Relaxed structures: Cu4I3Cl

Biaxial strain was applied to Cu4I3Cl in the (001) plane. Positive strain is tensile. Indices refer to the conventional cell of the ordered crystal (P-43m). The atoms and the rest of the lattice relaxed, so that the only stress is the imposed one.

Cu4I3Cl (P-43m), -0.5% biaxial strain in the (001) plane, relaxed in r2SCAN (VASP):
{"group": "P-42m", "cell": {"a": 5.833, "c": 5.91}, "sites": [["Cl", "1a", 0, 0, 0], ["Cu", "4n", 0.2361, 0.2361, 0.2355], ["I", "1d", 0.5, 0.5, 0], ["I", "2f", 0, 0.5, 0.5]]}

Cu4I3Cl (P-43m), -0.5% biaxial strain in the (001) plane, relaxed in PBEsol (VASP):
{"group": "P-42m", "cell": {"a": 5.762, "c": 5.832}, "sites": [["Cl", "1a", 0, 0, 0], ["Cu", "4n", 0.2345, 0.2345, 0.2346], ["I", "1d", 0.5, 0.5, 0], ["I", "2f", 0, 0.5, 0.5]]}

Cu4I3Cl (P-43m), -1% biaxial strain in the (001) plane, relaxed in r2SCAN (VASP):
{"group": "P-42m", "cell": {"a": 5.804, "c": 5.953}, "sites": [["Cl", "1a", 0, 0, 0], ["Cu", "4n", 0.2359, 0.2359, 0.2358], ["I", "1d", 0.5, 0.5, 0], ["I", "2f", 0, 0.5, 0.5]]}

Cu4I3Cl (P-43m), -1% biaxial strain in the (001) plane, relaxed in PBEsol (VASP):
{"group": "P-42m", "cell": {"a": 5.733, "c": 5.873}, "sites": [["Cl", "1a", 0, 0, 0], ["Cu", "4n", 0.2343, 0.2343, 0.2346], ["I", "1d", 0.5, 0.5, 0], ["I", "2f", 0, 0.5, 0.5]]}

Cu4I3Cl (P-43m), -1.5% biaxial strain in the (001) plane, relaxed in r2SCAN (VASP) (doubtful):
{"group": "P-42m", "cell": {"a": 5.775, "c": 5.996}, "sites": [["Cl", "1a", 0, 0, 0], ["Cu", "4n", 0.2354, 0.2354, 0.2359], ["I", "1d", 0.5, 0.5, 0], ["I", "2f", 0, 0.5, 0.5]]}

Cu4I3Cl (P-43m), -1.5% biaxial strain in the (001) plane, relaxed in PBEsol (VASP):
{"group": "P-42m", "cell": {"a": 5.704, "c": 5.914}, "sites": [["Cl", "1a", 0, 0, 0], ["Cu", "4n", 0.2341, 0.2341, 0.2347], ["I", "1d", 0.5, 0.5, 0], ["I", "2f", 0, 0.5, 0.5]]}

Cu4I3Cl (P-43m), -1.5% biaxial strain in the (001) plane, other dimensions held, relaxed in r2SCAN (VASP):
{"group": "P-42m", "cell": {"a": 5.775, "c": 5.863}, "sites": [["Cl", "1a", 0, 0, 0], ["Cu", "4n", 0.2345, 0.2345, 0.2346], ["I", "1d", 0.5, 0.5, 0], ["I", "2f", 0, 0.5, 0.5]]}

Cu4I3Cl (P-43m), -1.5% biaxial strain in the (001) plane, other dimensions held, relaxed in PBEsol (VASP):
{"group": "P-42m", "cell": {"a": 5.704, "c": 5.791}, "sites": [["Cl", "1a", 0, 0, 0], ["Cu", "4n", 0.2336, 0.2336, 0.2339], ["I", "1d", 0.5, 0.5, 0], ["I", "2f", 0, 0.5, 0.5]]}
